Relaxed structures: TaNbFe4Al2

In TaNbFe4Al2, every Al atom was replaced by Ga or In. Each began in the structure of TaNbFe4Al2, and the atoms and the lattice relaxed within its symmetry.

TaNbFe4In2 (R-3m), held on the lattice of TaNbFe4Al2, relaxed in PBE (VASP):
{"group": "R-3m", "cell": {"a": 4.177, "c": 20.464}, "sites": [["Fe", "6c", 0, 0, 0.1249], ["Fe", "6c", 0, 0, 0.3749], ["In", "6c", 0, 0, 0.2498], ["Nb", "3b", 0, 0, 0.5], ["Ta", "3a", 0, 0, 0]]}
